Relaxed structures: Zn4S3O

One point defect at a time was put into Zn4S3O: O vacancy; Zn vacancy; H interstitial. The perfect cell has 32 atoms. Its lattice was held, and the atoms relaxed.

A neutral O vacancy in Zn4S3O (P-43m), 32-atom cell, relaxed in PBE (VASP):
{"group": "R3m", "cell": {"a": 14.824, "c": 9.078}, "sites": [["O", "9b", 0.1673, 0.3347, 0.0839], ["S", "9b", 0.087, 0.1741, 0.4134], ["S", "9b", 0.1672, 0.0836, 0.087], ["S", "18c", 0.089, 0.4198, 0.4225], ["Zn", "3a", 0, 0, 0.4337], ["Zn", "9b", 0.0012, 0.5006, 0.5191], ["Zn", "9b", 0.0918, 0.1836, 0.1555], ["Zn", "9b", 0.1313, 0.0657, 0.8301], ["Zn", "18c", 0.0885, 0.407, 0.1659]]}

A neutral Zn vacancy in Zn4S3O (P-43m), 32-atom cell, spin-polarized, relaxed in PBE (VASP):
{"group": "R3m", "cell": {"a": 14.824, "c": 9.078}, "sites": [["O", "3a", 0, 0, 0.2888], ["O", "9b", 0.1671, 0.3342, 0.5812], ["S", "9b", 0.0797, 0.1593, 0.9122], ["S", "9b", 0.1685, 0.0843, 0.5857], ["S", "18c", 0.0843, 0.4158, 0.9151], ["Zn", "9b", 0.0012, 0.5006, 0.0202], ["Zn", "9b", 0.0913, 0.1826, 0.6607], ["Zn", "9b", 0.1494, 0.0747, 0.328], ["Zn", "18c", 0.0945, 0.4145, 0.6559]]}

A neutral H interstitial in Zn4S3O (P-43m), 32-atom cell, spin-polarized, relaxed in PBE (VASP):
{"group": "R3m", "cell": {"a": 14.824, "c": 9.078}, "sites": [["H", "3a", 0, 0, 0.5662], ["O", "3a", 0, 0, 0.4577], ["O", "9b", 0.002, 0.501, 0.4992], ["S", "9b", 0.0832, 0.1663, 0.1554], ["S", "9b", 0.1739, 0.0869, 0.8348], ["S", "18c", 0.083, 0.416, 0.1636], ["Zn", "3a", 0, 0, 0.8309], ["Zn", "9b", 0.0821, 0.1643, 0.4074], ["Zn", "9b", 0.1669, 0.3338, 0.0589], ["Zn", "9b", 0.1866, 0.0933, 0.0926], ["Zn", "18c", 0.0169, 0.2596, 0.7532]]}
